Relaxed structures: TiVO3

One point defect at a time was put into TiVO3: O vacancy; Ti vacancy. The perfect cell has 40 atoms. Its lattice was held, and the atoms relaxed.

TiVO3 (R3c), spin-polarized, relaxed in PBEsol (Quantum ESPRESSO):
{"group": "R3c", "cell": {"a": 4.942, "c": 14.056}, "sites": [["O", "18b", 0.0177, 0.3505, 0.416], ["Ti", "6a", 0, 0, 0.3456], ["V", "6a", 0, 0, 0.1565]]}

A neutral O vacancy in TiVO3 (R3c), 40-atom cell, spin-polarized, relaxed in r2SCAN (VASP):
39
Lattice="5.0346 -2.9067 4.68 -5.0346 -2.9067 4.68 0 -5.8134 -4.68" pbc="T T T"
V 0.018 -5.829 -2.534
O 0.761 -7.202 -1.159
O -1.535 -5.792 -1.185
O 0.834 -4.487 -1.18
V -2.516 -7.272 -0.189
V -0.006 -2.899 -0.206
V 2.494 -7.185 -0.12
Ti -0.028 -5.825 0.206
O 1.568 -2.846 1.143
O -3.24 -8.658 1.16
O 1.8 -8.652 1.168
O -0.949 -7.199 1.176
O 4.101 -7.244 1.165
O -3.363 -5.937 1.157
O -0.696 -4.306 1.169
O -0.836 -1.581 1.156
V -2.512 -4.358 2.141
V 2.476 -4.426 2.087
V 0.004 -8.712 2.151
Ti -2.527 -7.258 2.557
Ti 2.513 -7.308 2.582
Ti 0.015 -2.898 2.557
O 0.725 -10.108 3.507
O -1.566 -8.647 3.505
O 0.838 -7.382 3.495
O 3.229 -5.76 3.478
O -1.788 -5.747 3.501
O -4.087 -4.283 3.494
O 0.948 -4.3 3.497
O -1.667 -3.03 3.497
O 3.333 -3.037 3.494
V 0.001 -5.807 4.49
Ti -0.037 -8.725 4.912
Ti -2.511 -4.362 4.892
Ti 2.517 -4.36 4.884
O -0.73 -7.195 5.847
O 1.571 -5.742 5.837
O -0.836 -4.479 5.844
Ti -0.032 -5.806 7.256

A neutral O vacancy in TiVO3 (R3c), 40-atom cell, spin-polarized, relaxed in PBEsol (Quantum ESPRESSO):
39
Lattice="4.9422 -2.8534 4.6852 -4.9422 -2.8534 4.6852 0 -5.7068 -4.6852" pbc="T T T"
V 0.009 -5.718 -2.483
O 0.808 -7.051 -1.156
O -1.533 -5.732 -1.179
O 0.773 -4.361 -1.176
V -0.004 -2.842 -0.157
V -2.471 -7.137 -0.136
V 2.48 -7.071 -0.099
Ti -0.034 -5.714 0.172
O 1.561 -2.865 1.136
O -3.247 -8.489 1.163
O 1.707 -8.482 1.165
O 4.039 -7.186 1.164
O -0.92 -7.128 1.174
O -3.266 -5.78 1.159
O -0.745 -4.212 1.17
O -0.776 -1.508 1.16
V 2.456 -4.327 2.147
V 0.004 -8.544 2.206
V -2.467 -4.28 2.193
Ti 2.455 -7.174 2.53
Ti -2.488 -7.118 2.515
Ti 0.017 -2.843 2.519
O 0.774 -9.901 3.511
O -1.563 -8.547 3.5
O 0.78 -7.202 3.508
O -1.69 -5.629 3.502
O 3.235 -5.646 3.477
O -4.029 -4.263 3.498
O 0.92 -4.284 3.489
O -1.677 -2.928 3.502
O 3.244 -2.945 3.497
V 0.007 -5.692 4.543
Ti 2.478 -4.278 4.841
Ti -0.052 -8.561 4.872
Ti -2.464 -4.282 4.854
O -0.769 -7.038 5.848
O 1.561 -5.694 5.849
O -0.778 -4.343 5.849
Ti -0.02 -5.691 7.215

A neutral Ti vacancy in TiVO3 (R3c), 40-atom cell, spin-polarized, relaxed in r2SCAN (VASP):
{"group": "R3", "cell": {"a": 10.069, "c": 14.04}, "sites": [["O", "9b", 0.0069, 0.3259, 0.0857], ["O", "9b", 0.0084, 0.6743, 0.5793], ["O", "9b", 0.0098, 0.1761, 0.5799], ["O", "9b", 0.0114, 0.8294, 0.0838], ["O", "9b", 0.012, 0.1613, 0.2527], ["O", "9b", 0.1583, 0.4693, 0.5847], ["O", "9b", 0.1655, 0.1647, 0.7364], ["O", "9b", 0.1671, 0.674, 0.0858], ["Ti", "3a", 0, 0, 0.3528], ["Ti", "9b", 0.1671, 0.8295, 0.1859], ["Ti", "9b", 0.1706, 0.3439, 0.6841], ["V", "3a", 0, 0, 0.1555], ["V", "3a", 0, 0, 0.6576], ["V", "9b", 0.1633, 0.3339, 0.9865], ["V", "9b", 0.1739, 0.8225, 0.4846]]}

A neutral Ti vacancy in TiVO3 (R3c), 40-atom cell, spin-polarized, relaxed in PBEsol (Quantum ESPRESSO) (doubtful):
{"group": "R3", "cell": {"a": 9.884, "c": 14.056}, "sites": [["O", "9b", 0.0015, 0.3437, 0.7508], ["O", "9b", 0.003, 0.1586, 0.2515], ["O", "9b", 0.0093, 0.6702, 0.5811], ["O", "9b", 0.0109, 0.8344, 0.0828], ["O", "9b", 0.0117, 0.1738, 0.5826], ["O", "9b", 0.1493, 0.4737, 0.5817], ["O", "9b", 0.1651, 0.6741, 0.0837], ["O", "9b", 0.1687, 0.1617, 0.7422], ["Ti", "3a", 0, 0, 0.3497], ["Ti", "9b", 0.1662, 0.8315, 0.6796], ["Ti", "9b", 0.168, 0.8302, 0.1811], ["V", "3a", 0, 0, 0.1574], ["V", "3a", 0, 0, 0.6626], ["V", "9b", 0.0047, 0.4977, 0.6546], ["V", "9b", 0.1726, 0.3467, 0.49]]}
